Computed properties of CuNb2O6 (C2/m)

The starting structure is a calculated one from the Open Quantum Materials Database.

HSE06: hybrid DFT (our DFT code), gave the structure
r2SCAN: meta-GGA DFT (our DFT code), relaxed for itself
LDA+U: local-orbital DFT (SIESTA; U = 3 eV on Co 3d, U = 4.5 eV on Cu 3d), at the HSE06 geometry

Computing times, on virtual CPUs of a shared AMD EPYC server
Method | k-points | One run
HSE06 (our DFT code) | 7×7×4 | 81 s on 4 CPUs
HSE06 (VASP) | 4×4×3 | not given
r2SCAN (our DFT code) | 7×7×4 | 75 s on 1 CPU
LDA+U (SIESTA) | 7×7×4 | not given
mBJ (VASP) | 7×7×4 | not given
TASK (VASP) | 7×7×4 | not given
PBE0 (our DFT code) | 4×4×3 | 1.7 min on 1 CPU
One run is the wall time to compute the 9-atom cell from scratch, at fixed geometry with those k-points, plus any analysis of its bands, orbitals and charges, which differs between methods. Semilocal runs correct the energies, forces and stresses of HSE06 (VASP) for a coarse k-mesh, and a single run's time leaves them out.

A machine-learned potential finds that this structure, once disturbed, distorts and gains at least 32 meV per atom. Bulk CuNb2O6 was computed with parallel spins. At its relaxed geometry under PBEsol, the lower of two antiparallel starts ends about 20 meV per magnetic atom lower, so the moment, gap and stability given are not the ground state's. That test may not hold for HSE06, which finds much larger moments.

Monoclinic, C2/m (No. 12), with a = 9.775 Å, b = 3.782 Å, c = 6.424 Å, β = 113.2°
O 4i (0.015, 0, 0.715), 4i (0.304, 0, 0.430), 4i (0.657, 0, 0.092)
Cu 2a (0, 0, 0)
Nb 4i (0.184, 0, 0.651)

Property | HSE06 | r2SCAN | LDA+U
Band gap (eV) | 3.39 | 1.10 | 1.13
Formation energy (eV/atom) | −2.262 | −2.366 | n/a
Spin moment per atom (μB) | 0.11 | 0.11 | 0.11
Volume per atom (Å³) | 12.13 | 12.08 | n/a
Harmonic-mean electron mass (m_e) | n/a | 2.761 | n/a

In HSE06 the conduction edge is mainly Cu d. LDA in the program VASP disagrees on the band gap, giving 0.07 eV. PBEsol+DMFT in the program w2dynamics has no result, as its Monte Carlo chains kept copper's hole in too low an orbital.

At 0 K, PBEsol in our DFT code finds it unstable in this magnetic order.